Relaxed structures: Ir4ZnAlB4

One point defect at a time was put into Ir4ZnAlB4: B vacancy (site 1 of 2); Ir vacancy (site 1 of 2); H interstitial. The perfect cell has 30 atoms. Its lattice was held, and the atoms relaxed.

A neutral B vacancy (site 1 of 2) in Ir4ZnAlB4 (C2/m), 30-atom cell, relaxed in PBEsol:
29
Lattice="-1.4339 2.907 6.0753 -6.3017 4.3605 0.1168 -6.3017 -4.3605 0.1168" pbc="T T T"
B -3.338 0.062 0.764
B -9.642 -1.511 0.89
B -9.642 1.453 0.929
Ir -1.785 1.451 1.213
Ir -8.116 -0.007 1.279
Ir -8.11 2.916 1.284
Ir -5.194 -0.003 1.954
Ir -5.199 2.914 1.958
Ir -11.478 1.451 2.079
B -3.655 1.46 2.287
B -9.955 2.91 2.449
B -9.966 -0.008 2.49
Zn -7 -1.455 3.173
Zn -7.005 1.45 3.165
Zn -6.998 4.366 3.191
B -4.098 0.002 3.84
B -4.113 2.96 3.887
B -10.408 1.397 4.01
Ir -2.58 1.458 4.208
Ir -8.816 -0.002 4.307
Ir -8.873 2.904 4.329
Ir -5.942 2.892 5.049
Ir -5.881 0 5.052
Ir -12.244 1.467 5.167
B -4.376 1.52 5.394
B -10.679 2.837 5.515
Al -7.758 -1.427 6.164
Al -7.761 1.424 6.165
Al -7.729 4.363 6.164

A neutral Ir vacancy (site 1 of 2) in Ir4ZnAlB4 (C2/m), 30-atom cell, relaxed in PBEsol:
29
Lattice="-1.4339 2.907 6.0753 -6.3017 4.3605 0.1168 -6.3017 -4.3605 0.1168" pbc="T T T"
B -3.324 0.014 0.83
B -9.689 -1.47 0.922
B -9.601 1.446 0.892
Ir -1.792 1.472 1.176
Ir -8.115 -0.032 1.295
Ir -8.084 2.92 1.318
Ir -5.21 -0.013 1.954
Ir -11.468 1.448 2.002
Ir -5.228 2.923 2.021
B -3.663 1.465 2.311
B -9.962 -0.008 2.427
B -9.955 2.899 2.436
Zn -6.995 1.438 3.201
Zn -6.932 -1.584 3.286
Zn -6.928 4.504 3.308
B -4.095 -0.034 3.828
B -10.43 1.465 3.941
B -4.114 2.94 3.889
Ir -2.646 1.457 4.225
Ir -8.87 0.012 4.309
Ir -8.851 2.896 4.307
Ir -5.866 -0.043 5.035
Ir -5.884 2.951 5.077
B -4.568 4.786 5.333
B -4.376 1.46 5.457
B -10.866 2.484 5.451
Al -7.731 1.45 6.142
Al -7.638 4.438 6.125
Al -13.923 2.828 6.216

A neutral H interstitial in Ir4ZnAlB4 (C2/m), 30-atom cell, relaxed in PBEsol:
31
Lattice="-1.4339 2.907 6.0753 -6.3017 4.3605 0.1168 -6.3017 -4.3605 0.1168" pbc="T T T"
B -3.306 0.003 0.826
B -9.55 1.448 0.88
B -9.581 -1.453 1.028
Ir -1.762 1.447 1.196
Ir -8.058 -0.001 1.336
Ir -8.062 2.911 1.286
Ir -11.396 1.454 1.933
Ir -5.139 -0.006 1.967
Ir -5.147 2.911 1.978
B -9.905 -0.003 2.448
B -3.609 1.451 2.351
B -9.897 2.912 2.41
Zn -6.967 -1.467 3.19
Zn -6.952 1.457 3.184
Zn -6.962 4.369 3.184
H -11.763 1.463 3.635
B -4.058 -0.001 3.843
B -4.065 2.904 3.863
B -10.347 1.457 3.975
Ir -2.529 1.451 4.223
Ir -8.848 0.007 4.334
Ir -8.839 2.903 4.291
Ir -5.863 -0.012 5.045
Ir -5.863 2.915 5.061
Ir -12.179 1.458 5.333
B -4.329 1.453 5.4
B -4.321 4.356 5.438
B -10.592 2.91 5.55
Al -7.746 -1.45 6.173
Al -7.735 1.47 6.162
Al -7.734 4.341 6.191
